Relaxed structures: Sn2GeSe3

One point defect at a time was put into Sn2GeSe3: Ge vacancy; Se vacancy (site 3 of 3); Se-on-Sn antisite (site 2 of 2). The perfect cell has 24 atoms. Its lattice was held, and the atoms relaxed.

Sn2GeSe3 (P3m1), relaxed in PBEsol (our DFT code):
{"group": "P3m1", "cell": {"a": 4.108, "c": 10.143}, "sites": [["Ge", "1b", "1/3", "2/3", 0.6819], ["Se", "1a", 0, 0, 0.8418], ["Se", "1b", "1/3", "2/3", 0.191], ["Se", "1c", "2/3", "1/3", 0.5402], ["Sn", "1a", 0, 0, 0.3569], ["Sn", "1c", "2/3", "1/3", 0.0073]]}

Sn2GeSe3 (P3m1), relaxed in LDA (CP2K):
{"group": "P3m1", "cell": {"a": 4.072, "c": 10.134}, "sites": [["Ge", "1b", "1/3", "2/3", 0.3218], ["Se", "1a", 0, 0, 0.1537], ["Se", "1b", "1/3", "2/3", 0.8053], ["Se", "1c", "2/3", "1/3", 0.4572], ["Sn", "1a", 0, 0, 0.6471], ["Sn", "1c", "2/3", "1/3", 0.9957]]}

A neutral Ge vacancy in Sn2GeSe3 (P3m1), 24-atom cell, relaxed in PBEsol (our DFT code):
{"group": "P3m1", "cell": {"a": 8.215, "c": 10.143}, "sites": [["Ge", "3d", 0.3394, 0.1697, 0.6787], ["Se", "1a", 0, 0, 0.539], ["Se", "1b", "1/3", "2/3", 0.1907], ["Se", "1c", "2/3", "1/3", 0.8427], ["Se", "3d", 0.1649, 0.3297, 0.8446], ["Se", "3d", 0.333, 0.1665, 0.1943], ["Se", "3d", 0.5055, 0.011, 0.537], ["Sn", "1a", 0, 0, 0.0013], ["Sn", "1c", "2/3", "1/3", 0.3695], ["Sn", "3d", 0.0033, 0.5016, 0.005], ["Sn", "3d", 0.1661, 0.3321, 0.3575]]}

A neutral Ge vacancy in Sn2GeSe3 (P3m1), 24-atom cell, relaxed in LDA (CP2K):
{"group": "P3m1", "cell": {"a": 8.143, "c": 10.134}, "sites": [["Ge", "3d", 0.3399, 0.17, 0.6739], ["Se", "1a", 0, 0, 0.541], ["Se", "1b", "1/3", "2/3", 0.1938], ["Se", "1c", "2/3", "1/3", 0.8461], ["Se", "3d", 0.1653, 0.3305, 0.8479], ["Se", "3d", 0.3336, 0.1668, 0.1978], ["Se", "3d", 0.5052, 0.0104, 0.5388], ["Sn", "1a", 0, 0, 0.0015], ["Sn", "1c", "2/3", "1/3", 0.371], ["Sn", "3d", 0.0024, 0.5012, 0.0023], ["Sn", "3d", 0.1661, 0.3322, 0.3532]]}

A neutral Se vacancy (site 3 of 3) in Sn2GeSe3 (P3m1), 24-atom cell, relaxed in PBEsol (our DFT code):
{"group": "P3m1", "cell": {"a": 8.215, "c": 10.143}, "sites": [["Ge", "1a", 0, 0, 0.6935], ["Ge", "3d", 0.5128, 0.0255, 0.6841], ["Se", "1b", "1/3", "2/3", 0.8557], ["Se", "1c", "2/3", "1/3", 0.5237], ["Se", "3d", 0.0024, 0.5012, 0.1835], ["Se", "3d", 0.1658, 0.3316, 0.5336], ["Se", "3d", 0.3386, 0.1693, 0.8314], ["Sn", "1b", "1/3", "2/3", 0.3686], ["Sn", "1c", "2/3", "1/3", 0.0221], ["Sn", "3d", 0.1687, 0.3374, 0.0181], ["Sn", "3d", 0.2918, 0.1459, 0.3568]]}

A neutral Se vacancy (site 3 of 3) in Sn2GeSe3 (P3m1), 24-atom cell, relaxed in LDA (CP2K):
{"group": "P3m1", "cell": {"a": 8.143, "c": 10.134}, "sites": [["Ge", "1a", 0, 0, 0.6976], ["Ge", "3d", 0.5133, 0.0267, 0.6844], ["Se", "1b", "1/3", "2/3", 0.8558], ["Se", "1c", "2/3", "1/3", 0.525], ["Se", "3d", 0.0019, 0.501, 0.1813], ["Se", "3d", 0.1664, 0.3327, 0.5316], ["Se", "3d", 0.3377, 0.1689, 0.8304], ["Sn", "1b", "1/3", "2/3", 0.3715], ["Sn", "1c", "2/3", "1/3", 0.0255], ["Sn", "3d", 0.1696, 0.3391, 0.0182], ["Sn", "3d", 0.29, 0.145, 0.3577]]}

A neutral Se-on-Sn antisite (site 2 of 2) in Sn2GeSe3 (P3m1), 24-atom cell, relaxed in PBEsol (our DFT code):
24
Lattice="8.2154 0 0 -4.1077 7.1148 0 0 0 10.1428" pbc="T T T"
Sn -2.032 3.539 0.131
Sn 2.069 3.563 0.094
Sn 4.106 7.092 0.094
Sn 0.005 7.107 0.177
Se 6.039 1.207 1.841
Se -0.084 4.831 1.841
Se 1.877 1.283 1.909
Se 4.035 4.78 1.888
Se 0.323 2.18 3.505
Sn 4.179 2.356 3.663
Sn -2.009 5.867 3.663
Sn 2.089 5.903 3.685
Se 4.046 0.03 5.422
Se 6.101 3.588 5.373
Se 2.09 3.66 5.532
Se 4.033 7.025 5.532
Ge 4.16 4.708 6.831
Ge 2.141 1.131 7.014
Ge 6.243 1.109 6.957
Ge 0.103 4.703 6.957
Se -0.072 2.408 8.487
Se 4.008 2.411 8.526
Se -2.142 5.987 8.526
Se 1.884 6.022 8.56

A neutral Se-on-Sn antisite (site 2 of 2) in Sn2GeSe3 (P3m1), 24-atom cell, relaxed in LDA (CP2K):
24
Lattice="8.1433 0 0 -4.0716 7.0523 0 0 0 10.1337" pbc="T T T"
Sn -2.007 3.504 0.131
Sn 2.068 3.519 0.102
Sn -4.054 7.021 0.102
Sn 0.008 7.043 0.19
Se 5.985 1.205 1.838
Se -0.092 4.785 1.838
Se 1.855 1.275 1.907
Se 3.992 4.743 1.883
Se 0.278 2.185 3.505
Sn 4.154 2.325 3.655
Sn -1.977 5.811 3.655
Sn 2.086 5.843 3.688
Se 4.001 0.036 5.408
Se 6.043 3.558 5.354
Se 2.056 3.625 5.511
Se 3.991 6.978 5.511
Ge 4.119 4.669 6.818
Ge 2.136 1.112 7.015
Ge 6.203 1.087 6.958
Ge 0.12 4.655 6.958
Se -0.081 2.393 8.485
Se 3.962 2.396 8.522
Se -2.134 5.941 8.522
Se 1.866 5.97 8.56
